Relaxed structures: Au3In4Sn2

In Au3In4Sn2, one Sn atom in 8 (site 1 of 2) was replaced by Mg or Sb. All runs used one cell of 36 atoms, in which the atoms and the lattice relaxed.

Au3In4Sn2 (P3m1), relaxed in PBEsol (VASP):
{"group": "P3m1", "cell": {"a": 4.694, "c": 11.229}, "sites": [["Au", "1a", 0, 0, 0.0013], ["Au", "1b", "1/3", "2/3", 0.6685], ["Au", "1c", "2/3", "1/3", 0.3303], ["In", "1a", 0, 0, 0.7511], ["In", "1b", "1/3", "2/3", 0.4148], ["In", "1b", "1/3", "2/3", 0.9199], ["In", "1c", "2/3", "1/3", 0.076], ["Sn", "1a", 0, 0, 0.252], ["Sn", "1c", "2/3", "1/3", 0.5861]]}

Au3In4Sn2 (P3m1), relaxed in SG4 (VASP):
{"group": "P3m1", "cell": {"a": 4.684, "c": 11.207}, "sites": [["Au", "1a", 0, 0, 0.0014], ["Au", "1b", "1/3", "2/3", 0.6685], ["Au", "1c", "2/3", "1/3", 0.3302], ["In", "1a", 0, 0, 0.7512], ["In", "1b", "1/3", "2/3", 0.4148], ["In", "1b", "1/3", "2/3", 0.92], ["In", "1c", "2/3", "1/3", 0.0759], ["Sn", "1a", 0, 0, 0.252], ["Sn", "1c", "2/3", "1/3", 0.586]]}

Mg substituting for Sn (site 1 of 2) in Au3In4Sn2 (P3m1), 1 in 8, relaxed in r2SCAN (VASP):
{"group": "P3m1", "cell": {"a": 9.401, "c": 11.294}, "sites": [["Au", "1a", 0, 0, 0.0004], ["Au", "1b", "1/3", "2/3", 0.3318], ["Au", "1c", "2/3", "1/3", 0.6723], ["Au", "3d", 0.168, 0.3361, 0.6653], ["Au", "3d", 0.3274, 0.1637, 0.33], ["Au", "3d", 0.501, 0.0021, 0.0035], ["In", "1a", 0, 0, 0.7499], ["In", "1b", "1/3", "2/3", 0.0771], ["In", "1c", "2/3", "1/3", 0.4153], ["In", "1c", "2/3", "1/3", 0.9242], ["In", "3d", 0.0008, 0.5004, 0.7535], ["In", "3d", 0.1629, 0.3258, 0.4113], ["In", "3d", 0.1669, 0.3339, 0.9181], ["In", "3d", 0.3264, 0.1632, 0.0797], ["Mg", "1a", 0, 0, 0.248], ["Sn", "1b", "1/3", "2/3", 0.5816], ["Sn", "3d", 0.3348, 0.1674, 0.5851], ["Sn", "3d", 0.5006, 0.0012, 0.2531]]}

Mg substituting for Sn (site 1 of 2) in Au3In4Sn2 (P3m1), 1 in 8, relaxed in PBEsol (VASP):
{"group": "P3m1", "cell": {"a": 9.342, "c": 11.24}, "sites": [["Au", "1a", 0, 0, 0.0001], ["Au", "1b", "1/3", "2/3", 0.3321], ["Au", "1c", "2/3", "1/3", 0.6721], ["Au", "3d", 0.1679, 0.3357, 0.6655], ["Au", "3d", 0.3292, 0.1646, 0.3303], ["Au", "3d", 0.501, 0.0019, 0.0032], ["In", "1a", 0, 0, 0.7501], ["In", "1b", "1/3", "2/3", 0.0775], ["In", "1c", "2/3", "1/3", 0.4159], ["In", "1c", "2/3", "1/3", 0.9235], ["In", "3d", 0.0008, 0.5004, 0.7533], ["In", "3d", 0.163, 0.326, 0.4117], ["In", "3d", 0.167, 0.3339, 0.9178], ["In", "3d", 0.3268, 0.1634, 0.08], ["Mg", "1a", 0, 0, 0.2485], ["Sn", "1b", "1/3", "2/3", 0.5817], ["Sn", "3d", 0.3347, 0.1674, 0.5849], ["Sn", "3d", 0.5004, 0.0009, 0.2527]]}

Mg substituting for Sn (site 1 of 2) in Au3In4Sn2 (P3m1), 1 in 8, relaxed in SG4 (VASP):
{"group": "P3m1", "cell": {"a": 9.327, "c": 11.205}, "sites": [["Au", "1a", 0, 0, 0.9995], ["Au", "1b", "1/3", "2/3", 0.3319], ["Au", "1c", "2/3", "1/3", 0.672], ["Au", "3d", 0.1679, 0.3358, 0.6655], ["Au", "3d", 0.3298, 0.1649, 0.3305], ["Au", "3d", 0.5009, 0.0018, 0.0033], ["In", "1a", 0, 0, 0.7495], ["In", "1b", "1/3", "2/3", 0.0772], ["In", "1c", "2/3", "1/3", 0.416], ["In", "1c", "2/3", "1/3", 0.9239], ["In", "3d", 0.0008, 0.5004, 0.7532], ["In", "3d", 0.1631, 0.3261, 0.4115], ["In", "3d", 0.1669, 0.3339, 0.9181], ["In", "3d", 0.3268, 0.1634, 0.0798], ["Mg", "1a", 0, 0, 0.2485], ["Sn", "1b", "1/3", "2/3", 0.5818], ["Sn", "3d", 0.3347, 0.1673, 0.5851], ["Sn", "3d", 0.5005, 0.0009, 0.253]]}

Sb substituting for Sn (site 1 of 2) in Au3In4Sn2 (P3m1), 1 in 8, relaxed in r2SCAN (VASP):
{"group": "P3m1", "cell": {"a": 9.428, "c": 11.36}, "sites": [["Au", "1a", 0, 0, 0.0012], ["Au", "1b", "1/3", "2/3", 0.3297], ["Au", "1c", "2/3", "1/3", 0.6669], ["Au", "3d", 0.0003, 0.5001, 0.0005], ["Au", "3d", 0.1666, 0.3333, 0.6699], ["Au", "3d", 0.3367, 0.1684, 0.3303], ["In", "1a", 0, 0, 0.753], ["In", "1b", "1/3", "2/3", 0.076], ["In", "1c", "2/3", "1/3", 0.4158], ["In", "1c", "2/3", "1/3", 0.9177], ["In", "3d", 0.1666, 0.3332, 0.9197], ["In", "3d", 0.1675, 0.3351, 0.4171], ["In", "3d", 0.3353, 0.1677, 0.0752], ["In", "3d", 0.5005, 0.001, 0.7519], ["Sb", "1a", 0, 0, 0.2522], ["Sn", "1b", "1/3", "2/3", 0.5864], ["Sn", "3d", 0.0005, 0.5003, 0.2498], ["Sn", "3d", 0.3328, 0.1664, 0.5858]]}

Sb substituting for Sn (site 1 of 2) in Au3In4Sn2 (P3m1), 1 in 8, relaxed in PBEsol (VASP):
{"group": "P3m1", "cell": {"a": 9.377, "c": 11.27}, "sites": [["Au", "1a", 0, 0, 0.0014], ["Au", "1b", "1/3", "2/3", 0.3303], ["Au", "1c", "2/3", "1/3", 0.6665], ["Au", "3d", 0.0002, 0.5001, 0.0004], ["Au", "3d", 0.1666, 0.3331, 0.6694], ["Au", "3d", 0.3356, 0.1678, 0.3307], ["In", "1a", 0, 0, 0.7528], ["In", "1b", "1/3", "2/3", 0.0764], ["In", "1c", "2/3", "1/3", 0.415], ["In", "1c", "2/3", "1/3", 0.9179], ["In", "3d", 0.1667, 0.3333, 0.9198], ["In", "3d", 0.1676, 0.3352, 0.4167], ["In", "3d", 0.3354, 0.1677, 0.0755], ["In", "3d", 0.5004, 0.0008, 0.7515], ["Sb", "1a", 0, 0, 0.2519], ["Sn", "1b", "1/3", "2/3", 0.5868], ["Sn", "3d", 0.0003, 0.5002, 0.2503], ["Sn", "3d", 0.3329, 0.1665, 0.586]]}

Sb substituting for Sn (site 1 of 2) in Au3In4Sn2 (P3m1), 1 in 8, relaxed in SG4 (VASP):
{"group": "P3m1", "cell": {"a": 9.359, "c": 11.247}, "sites": [["Au", "1a", 0, 0, 0.0016], ["Au", "1b", "1/3", "2/3", 0.3301], ["Au", "1c", "2/3", "1/3", 0.6667], ["Au", "3d", 0.0002, 0.5001, 0.0006], ["Au", "3d", 0.1666, 0.3332, 0.6694], ["Au", "3d", 0.3354, 0.1677, 0.3306], ["In", "1a", 0, 0, 0.7528], ["In", "1b", "1/3", "2/3", 0.0763], ["In", "1c", "2/3", "1/3", 0.415], ["In", "1c", "2/3", "1/3", 0.918], ["In", "3d", 0.1666, 0.3333, 0.9199], ["In", "3d", 0.1676, 0.3351, 0.4167], ["In", "3d", 0.3352, 0.1676, 0.0755], ["In", "3d", 0.5004, 0.0008, 0.7515], ["Sb", "1a", 0, 0, 0.2523], ["Sn", "1b", "1/3", "2/3", 0.5864], ["Sn", "3d", 0.0004, 0.5002, 0.2504], ["Sn", "3d", 0.333, 0.1665, 0.5858]]}
